Relaxed structures: Cu2HgSiSTe2Se

Shear strain was applied to Cu2HgSiSTe2Se between [001] and [010]. The strain is the decrease of the right angle between them, in hundredths of a radian. Indices refer to the conventional cell of the ordered crystal (Cm). Only the atoms relaxed in the strained cells.

Cu2HgSiSTe2Se (Cm), relaxed in SOGGA (VASP):
{"group": "Cm", "cell": {"a": 8.231, "b": 8.294, "c": 6.859, "beta": 126.68}, "sites": [["Cu", "4b", 0.4962, 0.2654, 0.979], ["Hg", "2a", 0.4945, 0, 0.5196], ["S", "2a", 0.4089, 0.5, 0.7736], ["Se", "2a", 0.3647, 0, 0.8005], ["Si", "2a", 0.0114, 0, 0.5485], ["Te", "4b", 0.3757, 0.2742, 0.2437]]}

Cu2HgSiSTe2Se (Cm), relaxed in r2SCAN+D4 (our DFT code):
{"group": "Cm", "cell": {"a": 8.345, "b": 8.382, "c": 6.912, "beta": 127.11}, "sites": [["Cu", "4b", 0.4987, 0.2661, 0.9817], ["Hg", "2a", 0.4806, 0, 0.5091], ["S", "2a", 0.4114, 0.5, 0.7704], ["Se", "2a", 0.3627, 0, 0.7993], ["Si", "2a", 0.0141, 0, 0.5519], ["Te", "4b", 0.3786, 0.2765, 0.2467]]}

Cu2HgSiSTe2Se (Cm), relaxed in HISS (our DFT code):
{"group": "Cm", "cell": {"a": 8.329, "b": 8.408, "c": 6.959, "beta": 126.61}, "sites": [["Cu", "4b", 0.4989, 0.2657, 0.9826], ["Hg", "2a", 0.4745, 0, 0.5027], ["S", "2a", 0.4115, 0.5, 0.7651], ["Se", "2a", 0.3593, 0, 0.7921], ["Si", "2a", 0.0154, 0, 0.5519], ["Te", "4b", 0.3825, 0.2772, 0.2553]]}

Cu2HgSiSTe2Se (Cm), relaxed in WC (SIESTA):
{"group": "Cm", "cell": {"a": 8.322, "b": 8.418, "c": 6.933, "beta": 126.46}, "sites": [["Cu", "4b", 0.4922, 0.2669, 0.9757], ["Hg", "2a", 0.0116, 0.5, 0.5352], ["S", "2a", 0.4111, 0.5, 0.7739], ["Se", "2a", 0.3614, 0, 0.7958], ["Si", "2a", 0.0077, 0, 0.5403], ["Te", "4b", 0.3736, 0.2709, 0.2455]]}

Cu2HgSiSTe2Se (Cm), +1.2% shear strain between [001] and [010], relaxed in r2SCAN (our DFT code):
8
Lattice="2.4864 -4.1923 3.3731 2.5367 4.2222 3.3736 -6.9453 -0.0418 -0.0658" pbc="T T T"
S -1.158 -0.001 0.573
Cu 2.372 -2.231 3.366
Cu 2.411 2.255 3.371
Hg -0.796 -0.022 3.526
Te -2.134 -2.341 4.139
Te -2.093 2.325 4.133
Se 1.811 0.018 4.288
Si 1.847 0.01 6.614

Cu2HgSiSTe2Se (Cm), +1.2% shear strain between [001] and [010], relaxed in PBEsol (our DFT code):
8
Lattice="2.4335 -4.1432 3.3187 2.4834 4.1727 3.3187 -6.8854 -0.0413 -0.0001" pbc="T T T"
S -1.111 -0.001 0.586
Hg -0.849 -0.02 3.318
Cu 2.329 -2.191 3.356
Cu 2.368 2.213 3.359
Te -2.144 -2.288 4.161
Se 1.726 0.017 4.22
Te -2.104 2.273 4.157
Si 1.743 0.009 6.555

Cu2HgSiSTe2Se (Cm), +1.2% shear strain between [001] and [010], relaxed in SOGGA (VASP):
8
Lattice="2.4289 -4.1327 3.3044 2.4786 4.1622 3.3045 -6.8593 -0.0412 -0.0095" pbc="T T T"
S -1.105 0 0.599
Cu 2.308 -2.189 3.327
Hg -0.815 -0.022 3.339
Cu 2.348 2.213 3.331
Te -2.144 -2.283 4.121
Te -2.103 2.266 4.116
Se 1.749 0.018 4.197
Si 1.755 0.009 6.529

Cu2HgSiSTe2Se (Cm), +1.2% shear strain between [001] and [010], relaxed in r2SCAN+D4 (our DFT code):
8
Lattice="2.4666 -4.176 3.345 2.5167 4.2057 3.3454 -6.9116 -0.0416 -0.0494" pbc="T T T"
S -1.145 -0.001 0.581
Cu 2.352 -2.218 3.351
Hg -0.807 -0.023 3.448
Cu 2.392 2.242 3.356
Te -2.13 -2.326 4.124
Te -2.088 2.309 4.118
Se 1.788 0.019 4.254
Si 1.816 0.009 6.574

Cu2HgSiSTe2Se (Cm), +1.2% shear strain between [001] and [010], relaxed in HISS (our DFT code):
8
Lattice="2.4587 -4.1886 3.3422 2.5091 4.2185 3.3422 -6.9598 -0.0418 0.0025" pbc="T T T"
S -1.195 -0.006 0.592
Cu 2.35 -2.227 3.348
Cu 2.387 2.241 3.351
Hg -0.851 -0.014 3.514
Te -2.134 -2.334 4.131
Te -2.096 2.327 4.128
Se 1.736 0.014 4.284
Si 1.773 0.011 6.583

Cu2HgSiSTe2Se (Cm), +1.2% shear strain between [001] and [010], relaxed in HSE06 (our DFT code):
8
Lattice="2.5001 -4.202 3.3986 2.5507 4.232 3.399 -6.9855 -0.0419 -0.0648" pbc="T T T"
S -1.199 -0.004 0.573
Cu 2.379 -2.239 3.369
Cu 2.417 2.256 3.373
Hg -0.783 -0.017 3.669
Te -2.132 -2.35 4.138
Te -2.093 2.34 4.134
Se 1.817 0.015 4.333
Si 1.859 0.011 6.652

Cu2HgSiSTe2Se (Cm), +1.2% shear strain between [001] and [010], relaxed in WC (SIESTA):
8
Lattice="2.4476 -4.1937 3.3457 2.4979 4.2236 3.3457 -6.931 -0.0418 0.004" pbc="T T T"
S -1.127 0 0.595
Hg -0.809 -0.027 3.269
Cu 2.319 -2.231 3.397
Cu 2.368 2.261 3.4
Te -2.154 -2.292 4.198
Te -2.107 2.27 4.193
Se 1.742 0.021 4.274
Si 1.722 0.008 6.641

Cu2HgSiSTe2Se (Cm), +2.4% shear strain between [001] and [010], relaxed in r2SCAN (our DFT code):
8
Lattice="2.4613 -4.1774 3.3729 2.5619 4.2371 3.3738 -6.9453 -0.0836 -0.0658" pbc="T T T"
S -1.158 -0.002 0.574
Cu 2.352 -2.219 3.363
Cu 2.43 2.266 3.374
Hg -0.797 -0.044 3.526
Te -2.155 -2.35 4.142
Te -2.072 2.316 4.13
Se 1.811 0.037 4.288
Si 1.848 0.019 6.614

Cu2HgSiSTe2Se (Cm), +2.4% shear strain between [001] and [010], relaxed in PBEsol (our DFT code):
8
Lattice="2.4086 -4.1284 3.3187 2.5084 4.1874 3.3187 -6.8854 -0.0826 -0.0001" pbc="T T T"
S -1.11 -0.003 0.587
Hg -0.849 -0.04 3.319
Cu 2.309 -2.18 3.353
Cu 2.387 2.224 3.359
Te -2.164 -2.296 4.163
Se 1.726 0.035 4.221
Te -2.084 2.265 4.155
Si 1.744 0.018 6.556

Cu2HgSiSTe2Se (Cm), +2.4% shear strain between [001] and [010], relaxed in SOGGA (VASP):
8
Lattice="2.4041 -4.118 3.3044 2.5035 4.1769 3.3045 -6.8593 -0.0824 -0.0095" pbc="T T T"
S -1.104 -0.001 0.599
Cu 2.287 -2.176 3.325
Hg -0.816 -0.044 3.338
Cu 2.368 2.224 3.333
Te -2.165 -2.292 4.124
Te -2.082 2.258 4.114
Se 1.748 0.037 4.197
Si 1.756 0.017 6.529

Cu2HgSiSTe2Se (Cm), +2.4% shear strain between [001] and [010], relaxed in r2SCAN+D4 (our DFT code):
8
Lattice="2.4416 -4.1611 3.3449 2.5418 4.2206 3.3456 -6.9116 -0.0833 -0.0494" pbc="T T T"
S -1.144 -0.002 0.581
Cu 2.332 -2.206 3.349
Hg -0.807 -0.045 3.447
Cu 2.411 2.253 3.359
Te -2.15 -2.334 4.127
Te -2.067 2.301 4.115
Se 1.788 0.037 4.255
Si 1.817 0.019 6.574

Cu2HgSiSTe2Se (Cm), +2.4% shear strain between [001] and [010], relaxed in HISS (our DFT code):
8
Lattice="2.4335 -4.1737 3.3422 2.5344 4.2334 3.3422 -6.9598 -0.0835 0.0025" pbc="T T T"
S -1.194 -0.01 0.592
Cu 2.331 -2.219 3.346
Cu 2.405 2.248 3.352
Hg -0.852 -0.029 3.514
Te -2.152 -2.339 4.133
Te -2.077 2.323 4.126
Se 1.735 0.028 4.284
Si 1.774 0.023 6.583

Cu2HgSiSTe2Se (Cm), +2.4% shear strain between [001] and [010], relaxed in HSE06 (our DFT code):
8
Lattice="2.4748 -4.1871 3.3983 2.576 4.2469 3.3993 -6.9855 -0.0838 -0.0648" pbc="T T T"
S -1.198 -0.009 0.573
Cu 2.361 -2.231 3.367
Cu 2.436 2.263 3.375
Hg -0.784 -0.032 3.669
Te -2.151 -2.355 4.139
Te -2.074 2.336 4.132
Se 1.816 0.029 4.333
Si 1.86 0.022 6.653

Cu2HgSiSTe2Se (Cm), +2.4% shear strain between [001] and [010], relaxed in WC (SIESTA):
8
Lattice="2.4225 -4.1788 3.3457 2.523 4.2385 3.3457 -6.931 -0.0836 0.004" pbc="T T T"
S -1.126 -0.004 0.594
Hg -0.811 -0.043 3.272
Cu 2.3 -2.222 3.397
Cu 2.388 2.268 3.399
Te -2.173 -2.298 4.199
Te -2.087 2.266 4.192
Se 1.74 0.037 4.273
Si 1.723 0.018 6.64

Cu2HgSiSTe2Se (Cm), +3.6% shear strain between [001] and [010], relaxed in r2SCAN (our DFT code):
8
Lattice="2.4361 -4.1625 3.3726 2.5871 4.252 3.3741 -6.9453 -0.1254 -0.0658" pbc="T T T"
S -1.157 -0.003 0.574
Cu 2.332 -2.206 3.361
Cu 2.45 2.278 3.376
Hg -0.798 -0.066 3.523
Te -2.175 -2.359 4.146
Te -2.051 2.308 4.127
Se 1.81 0.055 4.289
Si 1.849 0.029 6.614

Cu2HgSiSTe2Se (Cm), +3.6% shear strain between [001] and [010], relaxed in PBEsol (our DFT code):
8
Lattice="2.3837 -4.1137 3.3187 2.5333 4.2022 3.3187 -6.8854 -0.1239 -0.0001" pbc="T T T"
S -1.109 -0.004 0.588
Hg -0.85 -0.058 3.319
Cu 2.289 -2.17 3.351
Cu 2.404 2.233 3.36
Te -2.184 -2.303 4.165
Se 1.726 0.051 4.222
Te -2.065 2.259 4.152
Si 1.746 0.027 6.556

Cu2HgSiSTe2Se (Cm), +3.6% shear strain between [001] and [010], relaxed in SOGGA (VASP):
8
Lattice="2.3792 -4.1033 3.3044 2.5284 4.1916 3.3046 -6.8593 -0.1236 -0.0095" pbc="T T T"
S -1.104 -0.001 0.6
Cu 2.267 -2.163 3.322
Hg -0.816 -0.067 3.339
Cu 2.387 2.236 3.334
Te -2.186 -2.301 4.126
Te -2.061 2.25 4.11
Se 1.748 0.055 4.198
Si 1.757 0.025 6.529

Cu2HgSiSTe2Se (Cm), +3.6% shear strain between [001] and [010], relaxed in r2SCAN+D4 (our DFT code):
8
Lattice="2.4166 -4.1462 3.3447 2.5668 4.2354 3.3458 -6.9116 -0.1249 -0.0494" pbc="T T T"
S -1.143 -0.002 0.581
Cu 2.311 -2.193 3.346
Hg -0.808 -0.068 3.447
Cu 2.431 2.265 3.361
Te -2.171 -2.344 4.13
Te -2.045 2.292 4.111
Se 1.787 0.056 4.256
Si 1.818 0.028 6.574

Cu2HgSiSTe2Se (Cm), +3.6% shear strain between [001] and [010], relaxed in HISS (our DFT code):
8
Lattice="2.4083 -4.1588 3.3422 2.5596 4.2483 3.3422 -6.9598 -0.1253 0.0025" pbc="T T T"
S -1.193 -0.016 0.592
Cu 2.313 -2.211 3.345
Cu 2.423 2.254 3.354
Hg -0.854 -0.043 3.513
Te -2.171 -2.343 4.135
Te -2.058 2.32 4.125
Se 1.735 0.042 4.284
Si 1.775 0.034 6.583

Cu2HgSiSTe2Se (Cm), +3.6% shear strain between [001] and [010], relaxed in HSE06 (our DFT code):
8
Lattice="2.4494 -4.1721 3.3981 2.6013 4.2619 3.3995 -6.9855 -0.1257 -0.0648" pbc="T T T"
S -1.197 -0.013 0.574
Cu 2.341 -2.221 3.364
Cu 2.454 2.271 3.377
Hg -0.785 -0.05 3.67
Te -2.17 -2.361 4.141
Te -2.054 2.332 4.13
Se 1.816 0.044 4.333
Si 1.861 0.033 6.652

Cu2HgSiSTe2Se (Cm), +3.6% shear strain between [001] and [010], relaxed in WC (SIESTA):
8
Lattice="2.3974 -4.1638 3.3457 2.5481 4.2534 3.3456 -6.931 -0.1254 0.004" pbc="T T T"
S -1.126 -0.004 0.597
Hg -0.808 -0.07 3.271
Cu 2.274 -2.206 3.395
Cu 2.41 2.283 3.398
Te -2.197 -2.307 4.2
Te -2.065 2.255 4.188
Se 1.742 0.059 4.275
Si 1.723 0.026 6.641
